Computed properties of Pt8TeSe7 (R3m)

This crystal was built from PtTe (R-3m) by replacing 87.5% of the Te by Se in an ordered pattern.

Method
VASP relaxed the cell in r2SCAN+D3(BJ), with PBE PAW potentials (Se, Te, Pt), a 450 eV cutoff, Gaussian smearing of 0.1 eV. A copy was also relaxed with rev-vdW-DF2 (VASP).

Computing times, on virtual CPUs of a shared Intel Xeon server
Method | k-points | One run
r2SCAN+D3(BJ) (VASP) | 5×5×5 | not given
r2SCAN+D3(BJ) (GPAW) | 5×5×5 | 18 min on 8 CPUs
rev-vdW-DF2 (VASP) | 5×5×5 | not given
One run is the wall time to compute the 16-atom cell from scratch, at fixed geometry with those k-points, plus any analysis of its bands, orbitals and charges, which differs between methods.

The density of states is a broadened average over interpolated bands, and can be 20% or more from the value at the Fermi level itself.

Structure
Trigonal, R3m (No. 160, hexagonal axes), with a = 7.535 Å, c = 19.505 Å
Se 9b (0.1665, 0.3331, 0.2346), 9b (0.5028, 0.0056, 0.0992), 3a (0, 0, 0.0964)
Te 3a (0, 0, 0.8959)
Pt 9b (0.3240, 0.1620, 0.2941), 3a (0, 0, 0.6245), 3a (0, 0, 0.3801), 9b (0.3340, 0.1670, 0.0398)

Properties
Formation energy (eV/atom): r2SCAN+D3(BJ) gives −0.328, rev-vdW-DF2 gives −0.271
Volume per atom (Å³): r2SCAN+D3(BJ) gives 19.98, rev-vdW-DF2 gives 20.30
Density of states within 0.4 eV of E_F (states/eV per atom): r2SCAN+D3(BJ) gives 0.47, rev-vdW-DF2 gives 0.52

It has no band gap in r2SCAN+D3(BJ), and the states at the Fermi level are mainly Pt d and Se p.